Relaxed structures: SnSiO4

In SnSiO4, one Sn atom in 4 was replaced by Ga, Sb or Bi. All runs used one cell of 24 atoms, in which the atoms and the lattice relaxed.

Ga substituting for Sn in SnSiO4 (C2221), 1 in 4, spin-polarized, relaxed in r2SCAN:
{"group": "C2", "cell": {"a": 16.282, "b": 7.189, "c": 7.299, "beta": 116.48}, "sites": [["Ga", "2b", 0, 0.2996, 0.5], ["O", "4c", 0.0297, 0.152, 0.3349], ["O", "4c", 0.0337, 0.6526, 0.8321], ["O", "4c", 0.1032, 0.432, 0.6557], ["O", "4c", 0.1109, 0.9482, 0.1676], ["O", "4c", 0.1369, 0.3149, 0.193], ["O", "4c", 0.141, 0.7941, 0.6787], ["O", "4c", 0.2159, 0.1126, 0.5206], ["O", "4c", 0.2178, 0.5947, 0.0076], ["Si", "4c", 0.1225, 0.1324, 0.3071], ["Si", "4c", 0.1235, 0.6162, 0.7953], ["Sn", "2a", 0, 0.8124, 0], ["Sn", "4c", 0.2499, 0.9443, 0.7498]]}

Ga substituting for Sn in SnSiO4 (C2221), 1 in 4, spin-polarized, relaxed in PBEsol:
{"group": "C2", "cell": {"a": 16.405, "b": 7.238, "c": 7.32, "beta": 116.41}, "sites": [["Ga", "2b", 0, 0.3024, 0.5], ["O", "4c", 0.0299, 0.1534, 0.3369], ["O", "4c", 0.0336, 0.654, 0.8342], ["O", "4c", 0.1025, 0.4338, 0.6566], ["O", "4c", 0.111, 0.9482, 0.1703], ["O", "4c", 0.1373, 0.3132, 0.195], ["O", "4c", 0.1409, 0.7942, 0.6816], ["O", "4c", 0.2163, 0.1114, 0.5229], ["O", "4c", 0.2177, 0.5933, 0.0091], ["Si", "4c", 0.1225, 0.132, 0.3107], ["Si", "4c", 0.1232, 0.6162, 0.7981], ["Sn", "2a", 0, 0.8163, 0], ["Sn", "4c", 0.25, 0.4408, 0.2501]]}

Sb substituting for Sn in SnSiO4 (C2221), 1 in 4, spin-polarized, relaxed in r2SCAN:
{"group": "C2", "cell": {"a": 16.734, "b": 6.834, "c": 7.523, "beta": 114.06}, "sites": [["O", "4c", 0.0367, 0.9129, 0.8614], ["O", "4c", 0.0432, 0.3938, 0.3487], ["O", "4c", 0.1031, 0.6979, 0.6698], ["O", "4c", 0.1214, 0.1483, 0.211], ["O", "4c", 0.1387, 0.081, 0.71], ["O", "4c", 0.1483, 0.5336, 0.1945], ["O", "4c", 0.2132, 0.854, 0.005], ["O", "4c", 0.2215, 0.3561, 0.5281], ["Sb", "2a", 0, 0.1041, 0], ["Si", "4c", 0.1225, 0.8855, 0.8137], ["Si", "4c", 0.1347, 0.358, 0.3255], ["Sn", "2b", 0, 0.5569, 0.5], ["Sn", "4c", 0.2483, 0.6985, 0.2392]]}

Sb substituting for Sn in SnSiO4 (C2221), 1 in 4, spin-polarized, relaxed in PBEsol:
{"group": "C2", "cell": {"a": 16.804, "b": 6.935, "c": 7.456, "beta": 113.96}, "sites": [["O", "4c", 0.0361, 0.9106, 0.8595], ["O", "4c", 0.0411, 0.3935, 0.3452], ["O", "4c", 0.1038, 0.6971, 0.6684], ["O", "4c", 0.1217, 0.1537, 0.209], ["O", "4c", 0.1385, 0.0773, 0.7075], ["O", "4c", 0.1472, 0.537, 0.1944], ["O", "4c", 0.2138, 0.8531, 0.0059], ["O", "4c", 0.2207, 0.3586, 0.5303], ["Sb", "2a", 0, 0.1026, 0], ["Si", "4c", 0.1226, 0.8836, 0.8135], ["Si", "4c", 0.1339, 0.3607, 0.3252], ["Sn", "2b", 0, 0.5587, 0.5], ["Sn", "4c", 0.2489, 0.6942, 0.2397]]}

Bi substituting for Sn in SnSiO4 (C2221), 1 in 4, spin-polarized, relaxed in r2SCAN:
{"group": "C2", "cell": {"a": 16.741, "b": 7.021, "c": 7.409, "beta": 113.74}, "sites": [["Bi", "2a", 0, 0.0964, 0], ["O", "4c", 0.038, 0.8923, 0.8517], ["O", "4c", 0.0397, 0.3947, 0.3405], ["O", "4c", 0.106, 0.6938, 0.6556], ["O", "4c", 0.129, 0.169, 0.213], ["O", "4c", 0.1397, 0.069, 0.7036], ["O", "4c", 0.1479, 0.5491, 0.2031], ["O", "4c", 0.2154, 0.8436, 0.9972], ["O", "4c", 0.2181, 0.3685, 0.5383], ["Si", "4c", 0.1244, 0.8743, 0.8049], ["Si", "4c", 0.1346, 0.3709, 0.3282], ["Sn", "2b", 0, 0.5576, 0.5], ["Sn", "4c", 0.2499, 0.1977, 0.7619]]}
